InBP2 (P-4m2)

The starting structure is that of InP (F-43m), with 1/2 of the In replaced by B in one ordered arrangement.

How was it computed?
We optimised the atoms and lattice with plane-wave PBEsol in our DFT code, keeping the symmetry. For comparison we relaxed it with the machine-learned potential SevenNet-0, r2SCAN (our DFT code) and PBEsol+D3(BJ) (VASP).

Computing times, on virtual CPUs of a shared Intel Xeon (Granite Rapids) server
Method | k-points | One run
PBEsol (our DFT code) | 10×10×6 | 34 s on 1 CPU
r2SCAN (our DFT code) | 10×10×6 | 40 s on 1 CPU
SevenNet-0 | n/a | 1.4 s on 1 CPU
One run is the wall time to compute the 4-atom cell from scratch, at fixed geometry with those k-points, plus any analysis of its bands, orbitals and charges, which differs between methods.

The density of states is a broadened average over interpolated bands, and can be 20% or more from the value at the Fermi level itself. The orbitals' densities at the program's own Fermi level add up to more than the PBEsol density of states. Two such values in three are over 10% too low, and some by half. The formation energy's elemental references include orthorhombic P.

Where are the atoms?
The crystal is tetragonal (P-4m2). Its primitive cell in POSCAR format:
InBP2
1.0
3.5554 0 0
0 3.5554 0
0 0 5.5442
B P In
1 2 1
Direct
0 0 0
0 0.5 0.812
0.5 0 0.188
0.5 0.5 0.5

What does the calculation predict?
Property | Method and value
Band gap (eV) | PBEsol gives 0.00, r2SCAN gives 0.46, PBEsol+D3(BJ) gives 0.00
Formation energy (eV/atom) | PBEsol gives 0.046, SevenNet-0 gives −0.033, r2SCAN gives −0.023, PBEsol+D3(BJ) gives 0.065
Volume per atom (Å³) | PBEsol gives 17.52, SevenNet-0 gives 17.65, r2SCAN gives 17.86, PBEsol+D3(BJ) gives 17.08
Bulk modulus (GPa) | PBEsol gives 101, SevenNet-0 gives 77, r2SCAN gives 101
Density of states at E_F (states/eV per atom) | PBEsol gives 0.02, PBEsol+D3(BJ) gives 0.03
Shear modulus (GPa) | PBEsol gives 55, SevenNet-0 gives 15, r2SCAN gives 61

It has no band gap in PBEsol.

What is known of its stability?
At 0 K, PBEsol finds no imaginary vibration at the zone centre, though SevenNet-0 finds a vibration that is very soft or unstable. In PBEsol it is unstable against its elements.